Relaxed structures: Ca2AgZn

Films of Ca2AgZn with (010) faces were cut to different thicknesses. Each has the bulk's composition, and bare surfaces. Indices refer to the conventional cell of the ordered crystal (Amm2). The in-plane lattice was held at the bulk's, and all atoms relaxed.

The (010) surface of Ca2AgZn (Amm2), 4.0 Å film, relaxed in PBEsol (VASP):
8
Lattice="11.2392 0 0 0 4.3495 0 0 0 15.0182" pbc="T T F"
Ca 7.405 2.175 6.296
Ca 3.799 0 6.37
Zn 10.547 2.175 6.804
Ag 0.727 0 6.93
Ag 6.346 0 8.088
Zn 4.928 2.175 8.214
Ca 9.419 0 8.649
Ca 1.785 2.175 8.722

The (010) surface of Ca2AgZn (Amm2), 6.1 Å film, relaxed in PBEsol (VASP):
12
Lattice="11.2392 0 0 0 4.3495 0 0 0 17.0363" pbc="T T F"
Ag 0.737 0 6.478
Ca 3.925 0 6.517
Ca 7.293 2.175 6.543
Zn 10.526 2.175 6.453
Ag 6.357 0 8.518
Ca 9.67 0 8.518
Ca 1.606 2.175 8.518
Zn 4.842 2.175 8.518
Ca 3.925 0 10.52
Ca 7.293 2.175 10.493
Ag 0.737 0 10.559
Zn 10.526 2.175 10.583

The (010) surface of Ca2AgZn (Amm2), 8.1 Å film, relaxed in PBEsol (VASP):
16
Lattice="11.2392 0 0 0 4.3495 0 0 0 19.0545" pbc="T T F"
Ca 3.854 0 6.438
Ca 7.346 2.175 6.448
Ag 0.729 0 6.53
Zn 10.552 2.175 6.489
Ag 6.373 0 8.324
Zn 4.838 2.175 8.347
Ca 9.659 0 8.56
Ca 1.605 2.175 8.598
Ca 4.039 0 10.494
Ca 7.225 2.175 10.456
Ag 0.753 0 10.73
Zn 10.458 2.175 10.707
Ag 6.349 0 12.524
Ca 9.474 0 12.616
Ca 1.726 2.175 12.606
Zn 4.933 2.175 12.566
